Relaxed structures: In2NSb

Films of In2NSb with (11-20) faces were cut to different thicknesses. Each has the bulk's composition, and bare surfaces. Indices refer to the conventional cell of the ordered crystal (R3m). The in-plane lattice was held at the bulk's, and all atoms relaxed.

In2NSb (R3m), relaxed in PBEsol (Quantum ESPRESSO):
{"group": "R3m", "cell": {"a": 3.873, "c": 21.604}, "sites": [["In", "3a", 0, 0, 0.526], ["In", "3a", 0, 0, 0.9817], ["N", "3a", 0, 0, 0.6253], ["Sb", "3a", 0, 0, 0.1169]]}

The (11-20) surface of In2NSb (R3m), 3.9 Å film, relaxed in PBEsol (Quantum ESPRESSO):
8
Lattice="7.5411 0.0036 0 -1.9916 6.4049 0 0 0 14.9406" pbc="T T F"
Sb 1.366 4.105 5.823
N 6.071 0.938 7.092
In 6.614 2.951 7.137
In 4.199 0.022 7.215
In 3.203 3.225 7.725
N 5.075 4.14 7.849
In 5.618 6.154 7.803
Sb 2.361 0.902 9.118

The (11-20) surface of In2NSb (R3m), 5.8 Å film, relaxed in PBEsol (Quantum ESPRESSO):
12
Lattice="7.5411 0.0036 0 -1.9916 6.4049 0 0 0 16.8811" pbc="T T F"
Sb 1.641 3.808 5.911
In 4.247 0.07 6.536
N 6.128 0.931 6.773
In 6.499 2.996 6.895
Sb 2.329 0.842 8.441
In 3.037 3.567 8.441
N 5.222 4.092 8.441
In 5.134 6.339 8.441
In 6.499 2.996 9.986
N 6.128 0.931 10.108
In 4.247 0.07 10.345
Sb 1.641 3.808 10.971

The (11-20) surface of In2NSb (R3m), 7.8 Å film, relaxed in PBEsol (Quantum ESPRESSO):
16
Lattice="7.5411 0.0036 0 -1.9916 6.4049 0 0 0 18.8217" pbc="T T F"
Sb 1.596 3.881 5.661
In 4.242 0.028 6.693
In -0.884 3.005 7.04
N 6.083 0.966 7.051
In 3.169 3.428 8.006
N 5.241 4.048 8.371
In 5.118 6.278 8.546
Sb 2.4 0.8 8.653
Sb 1.405 4.003 10.169
In 6.114 3.075 10.275
N 6.237 0.845 10.45
In 4.165 0.225 10.816
N 5.087 4.168 11.771
In -1.88 6.208 11.782
In 3.246 3.23 12.128
Sb 2.591 0.679 13.161
